Relaxed structures: CrTi3C3N

One point defect at a time was put into CrTi3C3N: C vacancy (site 1 of 3); N vacancy. The perfect cell has 32 atoms. Its lattice was held, and the atoms relaxed.

CrTi3C3N (Cm), spin-polarized, relaxed in PBEsol:
{"group": "Cm", "cell": {"a": 5.175, "b": 3.014, "c": 9.822, "beta": 100.01}, "sites": [["C", "2a", 0.2473, 0.5, 0.2388], ["C", "2a", 0.2523, 0, 0.7559], ["C", "2a", 0.4995, 0, 0.4974], ["Cr", "2a", 0.3732, 0, 0.1287], ["N", "2a", 0.0013, 0, 0.0046], ["Ti", "2a", 0.1225, 0, 0.3676], ["Ti", "2a", 0.1288, 0.5, 0.8828], ["Ti", "2a", 0.3751, 0.5, 0.6242]]}

A neutral C vacancy (site 1 of 3) in CrTi3C3N (Cm), 32-atom cell, spin-polarized, relaxed in PBEsol:
31
Lattice="3.0136 -5.1753 -0.0048 3.0136 5.1753 0.0048 -1.5068 0.8716 9.6731" pbc="T T T"
N 1.507 -2.577 0.025
N 0.016 -0.007 0.029
N 2.997 -0.009 0.021
N 1.508 2.573 0.03
Cr 3.009 -3.536 1.236
Cr 4.526 -0.806 1.247
Cr 3.02 1.644 1.227
Cr 1.504 -0.815 1.265
C 3.015 -1.72 2.282
C 1.508 0.875 2.33
C 4.521 0.872 2.313
C 3.012 3.457 2.285
Ti 1.515 -2.574 3.529
Ti 1.498 2.602 3.526
Ti 0.003 0.005 3.594
Ti 3.01 -0.004 3.553
C 3.014 -3.449 4.82
C 1.501 -0.853 4.816
C 3.013 1.736 4.83
C 1.514 4.323 4.826
Ti 1.549 0.896 6.003
Ti 4.476 0.896 5.999
Ti 3.012 3.416 6.003
Ti 3.014 -1.717 6.06
C 1.503 -2.577 7.308
C 3.013 0.011 7.311
C 1.51 2.598 7.312
Ti 3.013 1.741 8.48
Ti 1.562 -0.885 8.629
Ti 0 1.79 8.594
Ti 1.453 4.291 8.628

A neutral N vacancy in CrTi3C3N (Cm), 32-atom cell, spin-polarized, relaxed in PBEsol:
31
Lattice="3.0136 -5.1753 -0.0048 3.0136 5.1753 0.0048 -1.5068 0.8716 9.6731" pbc="T T T"
N 3.014 -0.019 0.019
N 1.507 -2.594 0.066
N 1.505 2.582 0.073
Cr 3.013 -3.289 1.237
Cr 1.66 -0.835 1.27
Cr 4.371 -0.834 1.273
Cr 3.015 1.507 1.259
C 3.014 3.459 2.181
C 3.014 -1.701 2.345
C 1.478 0.862 2.282
C 4.551 0.863 2.284
Ti -0.001 0.005 3.514
Ti 1.49 -2.587 3.561
Ti 3.016 0.009 3.616
Ti 1.524 2.589 3.563
C 3.014 -3.446 4.803
C 1.502 -0.858 4.817
C 3.013 1.734 4.803
C 1.512 4.317 4.815
Ti 3.007 -1.715 6.028
Ti 1.499 0.861 6.029
Ti 3.019 3.469 6.03
Ti 4.525 0.865 6.07
C 1.506 -2.588 7.327
C -0.01 0.006 7.326
C 3.023 0.008 7.328
C 1.507 2.598 7.357
Ti 1.505 -0.848 8.533
Ti 0.04 1.761 8.506
Ti 2.974 1.76 8.503
Ti 1.506 4.262 8.56
